Relaxed structures: Cd2AsCl

Biaxial strain was applied to Cd2AsCl in the (0001) plane. Positive strain is tensile. Indices refer to the conventional cell of the ordered crystal (P3m1). The atoms and the rest of the lattice relaxed, so that the only stress is the imposed one.

Cd2AsCl (P3m1), -3.6% biaxial strain in the (0001) plane, relaxed in PBE (VASP):
{"group": "P3m1", "cell": {"a": 4.346, "c": 7.309}, "sites": [["As", "1b", "1/3", "2/3", 0.892], ["Cd", "1a", 0, 0, 0.9453], ["Cd", "1b", "1/3", "2/3", 0.5416], ["Cl", "1a", 0, 0, 0.3728]]}

Cd2AsCl (P3m1), -3.6% biaxial strain in the (0001) plane, other dimensions held, relaxed in PBE (VASP):
{"group": "P3m1", "cell": {"a": 4.346, "c": 7.05}, "sites": [["As", "1b", "1/3", "2/3", 0.8989], ["Cd", "1a", 0, 0, 0.9461], ["Cd", "1b", "1/3", "2/3", 0.5377], ["Cl", "1a", 0, 0, 0.3691]]}
